Relaxed structures: Ti4NiAl7

Films of Ti4NiAl7 with (001) faces were cut to different thicknesses. Each has the bulk's composition, and bare surfaces. Indices refer to the conventional cell of the ordered crystal (Immm). The in-plane lattice was held at the bulk's, and all atoms relaxed.

The (001) surface of Ti4NiAl7 (Immm), 6.0 Å film, relaxed in r2SCAN:
12
Lattice="7.8127 0 0 0 3.8726 0 0 0 17.0121" pbc="T T F"
Al 1.894 0 6.529
Al 5.918 0 6.529
Ti 0 1.936 6.547
Ti 3.906 1.936 6.7
Ni 0 0 8.506
Al 3.906 0 8.506
Al 1.828 1.936 8.506
Al 5.984 1.936 8.506
Ti 3.906 1.936 10.312
Al 1.894 0 10.483
Al 5.918 0 10.483
Ti 0 1.936 10.465

The (001) surface of Ti4NiAl7 (Immm), 6.0 Å film, relaxed in PBEsol:
12
Lattice="7.7629 0 0 0 3.8609 0 0 0 17.0121" pbc="T T F"
Al 1.887 0 6.509
Al 5.876 0 6.509
Ti 0 1.93 6.585
Ti 3.881 1.93 6.706
Ni 0 0 8.506
Al 3.881 0 8.506
Al 1.827 1.93 8.506
Al 5.936 1.93 8.506
Ti 3.881 1.93 10.306
Ti 0 1.93 10.427
Al 1.887 0 10.503
Al 5.876 0 10.503

The (001) surface of Ti4NiAl7 (Immm), 12.0 Å film, relaxed in r2SCAN:
24
Lattice="7.8127 0 0 0 3.8726 0 0 0 23.0204" pbc="T T F"
Al 1.905 0 6.515
Al 5.907 0 6.515
Ti 0 1.936 6.524
Ti 3.906 1.936 6.682
Ni 0 0 8.405
Al 3.906 0 8.493
Al 1.817 1.936 8.485
Al 5.995 1.936 8.485
Ti 3.906 1.936 10.367
Al 1.893 0 10.51
Al 5.92 0 10.51
Ti 0 1.936 10.478
Ti 3.906 0 12.542
Al 2.014 1.936 12.511
Al 5.799 1.936 12.511
Ti 0 0 12.653
Al 2.089 0 14.535
Al 5.724 0 14.535
Al 0 1.936 14.527
Ni 3.906 1.936 14.615
Ti 0 0 16.339
Ti 3.906 0 16.496
Al 2.001 1.936 16.505
Al 5.812 1.936 16.505

The (001) surface of Ti4NiAl7 (Immm), 12.0 Å film, relaxed in PBEsol:
24
Lattice="7.7629 0 0 0 3.8609 0 0 0 23.0204" pbc="T T F"
Al 1.9 0 6.503
Al 5.863 0 6.503
Ti 0 1.93 6.548
Ti 3.881 1.93 6.699
Ni 0 0 8.386
Al 3.881 0 8.497
Al 1.8 1.93 8.492
Al 5.962 1.93 8.492
Ti 3.881 1.93 10.37
Al 1.876 0 10.512
Al 5.887 0 10.512
Ti 0 1.93 10.486
Ti 3.881 0 12.534
Al 2.006 1.93 12.509
Al 5.757 1.93 12.509
Ti 0 0 12.651
Al 2.081 0 14.528
Al 5.682 0 14.528
Al 0 1.93 14.524
Ni 3.881 1.93 14.635
Ti 0 0 16.322
Ti 3.881 0 16.472
Al 1.981 1.93 16.517
Al 5.781 1.93 16.517

The (001) surface of Ti4NiAl7 (Immm), 18.0 Å film, relaxed in r2SCAN:
36
Lattice="7.8127 0 0 0 3.8726 0 0 0 29.0286" pbc="T T F"
Al 1.904 0 6.503
Al 5.908 0 6.503
Ti 0 1.936 6.509
Ti 3.906 1.936 6.676
Ni 0 0 8.396
Al 3.906 0 8.484
Al 1.814 1.936 8.474
Al 5.998 1.936 8.474
Ti 3.906 1.936 10.357
Al 1.888 0 10.497
Al 5.925 0 10.497
Ti 0 1.936 10.474
Ti 3.906 0 12.517
Al 2.009 1.936 12.501
Al 5.803 1.936 12.501
Ti 0 0 12.644
Al 2.108 0 14.514
Al 5.705 0 14.514
Al 0 1.936 14.514
Ni 3.906 1.936 14.514
Ti 0 0 16.385
Ti 3.906 0 16.511
Al 2.009 1.936 16.528
Al 5.803 1.936 16.528
Al 1.888 0 18.532
Al 5.925 0 18.532
Ti 0 1.936 18.555
Ti 3.906 1.936 18.672
Al 3.906 0 20.544
Ni 0 0 20.633
Al 1.814 1.936 20.555
Al 5.998 1.936 20.555
Ti 3.906 1.936 22.353
Al 1.904 0 22.525
Al 5.908 0 22.525
Ti 0 1.936 22.52

The (001) surface of Ti4NiAl7 (Immm), 18.0 Å film, relaxed in PBEsol:
36
Lattice="7.7629 0 0 0 3.8609 0 0 0 29.0286" pbc="T T F"
Al 1.898 0 6.499
Al 5.865 0 6.499
Ti 0 1.93 6.54
Ti 3.881 1.93 6.7
Ni 0 0 8.39
Al 3.881 0 8.494
Al 1.797 1.93 8.488
Al 5.966 1.93 8.488
Ti 3.881 1.93 10.364
Al 1.871 0 10.506
Al 5.891 0 10.506
Ti 0 1.93 10.49
Ti 3.881 0 12.513
Al 2.001 1.93 12.506
Al 5.761 1.93 12.506
Ti 0 0 12.648
Al 2.104 0 14.514
Al 5.659 0 14.514
Al 0 1.93 14.514
Ni 3.881 1.93 14.514
Ti 0 0 16.38
Ti 3.881 0 16.516
Al 2.001 1.93 16.522
Al 5.761 1.93 16.522
Al 1.871 0 18.523
Al 5.891 0 18.523
Ti 0 1.93 18.539
Ti 3.881 1.93 18.665
Al 3.881 0 20.535
Al 1.797 1.93 20.54
Al 5.966 1.93 20.54
Ni 0 0 20.638
Ti 3.881 1.93 22.329
Al 1.898 0 22.529
Al 5.865 0 22.529
Ti 0 1.93 22.489
